Relaxed structures: Ba2RuAlO6

In Ba2RuAlO6, every Al atom was replaced by B, Ga or Tl. Each began in the structure of Ba2RuAlO6, and the atoms and the lattice relaxed within its symmetry.

Ba2RuAlO6 (Fm-3m), spin-polarized, not the ground state, relaxed in optB88-vdW (SIESTA):
{"group": "Fm-3m", "cell": {"a": 7.961}, "sites": [["Al", "4a", 0, 0, 0], ["Ba", "8c", 0.25, 0.25, 0.25], ["O", "24e", 0, 0, 0.2479], ["Ru", "4b", 0, 0, 0.5]]}

Ba2RuBO6 (Fm-3m), spin-polarized, not the ground state, unstable to distortion according to a learned potential, relaxed in HSE06 (our DFT code):
{"group": "Fm-3m", "cell": {"a": 7.652}, "sites": [["B", "4a", 0, 0, 0], ["Ba", "8c", 0.25, 0.25, 0.25], ["O", "24e", 0, 0, 0.2392], ["Ru", "4b", 0, 0, 0.5]]}

Ba2RuBO6 (Fm-3m), spin-polarized, not the ground state, unstable to distortion according to a learned potential, relaxed in PBEsol (our DFT code) (doubtful):
{"group": "Fm-3m", "cell": {"a": 7.625}, "sites": [["B", "4a", 0, 0, 0], ["Ba", "8c", 0.25, 0.25, 0.25], ["O", "24e", 0, 0, 0.2361], ["Ru", "4b", 0, 0, 0.5]]}

Ba2RuBO6 (Fm-3m), spin-polarized, not the ground state, unstable to distortion according to a learned potential, relaxed in r2SCAN (our DFT code):
{"group": "Fm-3m", "cell": {"a": 7.7}, "sites": [["B", "4a", 0, 0, 0], ["Ba", "8c", 0.25, 0.25, 0.25], ["O", "24e", 0, 0, 0.2379], ["Ru", "4b", 0, 0, 0.5]]}

Ba2RuGaO6 (Fm-3m), spin-polarized, not the ground state, relaxed in PBEsol (our DFT code):
{"group": "Fm-3m", "cell": {"a": 7.941}, "sites": [["Ba", "8c", 0.25, 0.25, 0.25], ["Ga", "4a", 0, 0, 0], ["O", "24e", 0, 0, 0.2525], ["Ru", "4b", 0, 0, 0.5]]}

Ba2RuGaO6 (Fm-3m), spin-polarized, not the ground state, relaxed in r2SCAN (our DFT code):
{"group": "Fm-3m", "cell": {"a": 7.984}, "sites": [["Ba", "8c", 0.25, 0.25, 0.25], ["Ga", "4a", 0, 0, 0], ["O", "24e", 0, 0, 0.2524], ["Ru", "4b", 0, 0, 0.5]]}

Ba2RuTlO6 (Fm-3m), spin-polarized, not the ground state, unstable to distortion according to a learned potential, relaxed in HSE06 (our DFT code):
{"group": "Fm-3m", "cell": {"a": 8.302}, "sites": [["Ba", "8c", 0.25, 0.25, 0.25], ["O", "24e", 0, 0, 0.2661], ["Ru", "4b", 0, 0, 0.5], ["Tl", "4a", 0, 0, 0]]}

Ba2RuTlO6 (Fm-3m), spin-polarized, not the ground state, unstable to distortion according to a learned potential, relaxed in PBEsol (our DFT code):
{"group": "Fm-3m", "cell": {"a": 8.298}, "sites": [["Ba", "8c", 0.25, 0.25, 0.25], ["O", "24e", 0, 0, 0.2657], ["Ru", "4b", 0, 0, 0.5], ["Tl", "4a", 0, 0, 0]]}

Ba2RuTlO6 (Fm-3m), spin-polarized, not the ground state, unstable to distortion according to a learned potential, relaxed in r2SCAN (our DFT code):
{"group": "Fm-3m", "cell": {"a": 8.339}, "sites": [["Ba", "8c", 0.25, 0.25, 0.25], ["O", "24e", 0, 0, 0.2656], ["Ru", "4b", 0, 0, 0.5], ["Tl", "4a", 0, 0, 0]]}

Ba2RuTlO6 (Fm-3m), spin-polarized, not the ground state, unstable to distortion according to a learned potential, relaxed in optB88-vdW (SIESTA):
{"group": "Fm-3m", "cell": {"a": 8.438}, "sites": [["Ba", "8c", 0.25, 0.25, 0.25], ["O", "24e", 0, 0, 0.2665], ["Ru", "4b", 0, 0, 0.5], ["Tl", "4a", 0, 0, 0]]}

Ba2RuTlO6 (Fm-3m), held on the lattice of Ba2RuAlO6, spin-polarized, relaxed in HSE06 (our DFT code):
{"group": "Fm-3m", "cell": {"a": 7.866}, "sites": [["Ba", "8c", 0.25, 0.25, 0.25], ["O", "24e", 0, 0, 0.2634], ["Ru", "4b", 0, 0, 0.5], ["Tl", "4a", 0, 0, 0]]}

Ba2RuTlO6 (Fm-3m), held on the lattice of Ba2RuAlO6, spin-polarized, relaxed in PBEsol (our DFT code):
{"group": "Fm-3m", "cell": {"a": 7.85}, "sites": [["Ba", "8c", 0.25, 0.25, 0.25], ["O", "24e", 0, 0, 0.2628], ["Ru", "4b", 0, 0, 0.5], ["Tl", "4a", 0, 0, 0]]}

Ba2RuTlO6 (Fm-3m), held on the lattice of Ba2RuAlO6, spin-polarized, relaxed in r2SCAN (our DFT code):
{"group": "Fm-3m", "cell": {"a": 7.898}, "sites": [["Ba", "8c", 0.25, 0.25, 0.25], ["O", "24e", 0, 0, 0.2629], ["Ru", "4b", 0, 0, 0.5], ["Tl", "4a", 0, 0, 0]]}
